Tetragonal LaTiCu2Ga from first principles

LaTiCu2Ga was derived from LaTiIr2Ga (I-4m2) by replacing Ir by Cu.

How was it computed?
Our DFT code relaxed the cell in r2SCAN, with our DFT code's soft PAW datasets, plane waves to 500 eV, Gaussian smearing of 0.1 eV. A copy was also relaxed with the hybrid HSE06 (our DFT code).

Computing times, on virtual CPUs of a shared AMD EPYC server
Method | k-points | One run
r2SCAN (our DFT code) | 9×9×9 | 54 s on 1 CPU
MS-PBEl (VASP) | 9×9×9 | not given
r2SCAN+SOC (our DFT code) | 9×9×9 | 93 s on 1 CPU
HSE06 (our DFT code) | 7×7×7 | 44 s on 4 CPUs
HISS (our DFT code) | 7×7×7 | 54 s on 4 CPUs
One run is the wall time to compute the 5-atom cell from scratch, at fixed geometry with those k-points, plus any analysis of its bands, orbitals and charges, which differs between methods.

The plasma energy is the unscreened one, from the bands' slopes on the Fermi surface, which was sampled on a fine grid of its own, and not on the k-mesh. It is not the plasmon's energy, which is shifted by transitions between bands. Among metals that have been measured, Drude fits to optical data mostly come within 10% of such values for simple and noble metals. They are up to about 40% lower for transition metals and their compounds, and lower still for strongly correlated ones. The mean over directions is a root mean square. The resistivity is only the part that phonons cause in a perfect, ordered crystal, by the Boltzmann equation with harmonic phonons and no thermal expansion. In tests, half of 74 compounds measured 1.1 to 2 times r2SCAN's value, or 1.2 to 2.1 times PBEsol's, in part from their defects. A quarter measured more, carbides often several times as much, and a few about a third less than was computed. With a mean free path under about 3 nm a real metal's resistivity begins to saturate. That is left out, and may be why PBEsol puts titanium's and vanadium's about 25% high. Vanadium's is 60% high in r2SCAN, which makes its coupling too strong. The mean over directions is the inverse of the mean conductivity, and is near a polycrystal's value. HSE06 tends to make a metal's bands too wide and its moments too large, so a GGA is often nearer to measurement.

What does the calculation predict?
Property | r2SCAN | HSE06
Formation energy (eV/atom) | −0.269 | −0.234
Volume per atom (Å³) | 18.57 | 18.95
Resistivity from phonons at 300 K (mean over directions), in μΩ cm | 100.0 | n/a
Drude plasma energy (mean over directions), in eV | 2.32 | n/a

It has no band gap in r2SCAN. It has none in HSE06 or HISS either.

What is known of its stability?
At 0 K, r2SCAN finds no imaginary vibration in a supercell of 320 atoms.

Where are the atoms?
data_LaTiCu2Ga
_symmetry_space_group_name_H-M 'I-4m2'
_symmetry_Int_Tables_number 119
_cell_length_a 4.058
_cell_length_b 4.058
_cell_length_c 11.274
_cell_angle_alpha 90
_cell_angle_beta 90
_cell_angle_gamma 90
loop_
_atom_site_label
_atom_site_fract_x
_atom_site_fract_y
_atom_site_fract_z
Ti1 0.5 0 0.25
Ga1 0 0.5 0.25
La1 0 0 0
Cu1 0 0 0.3892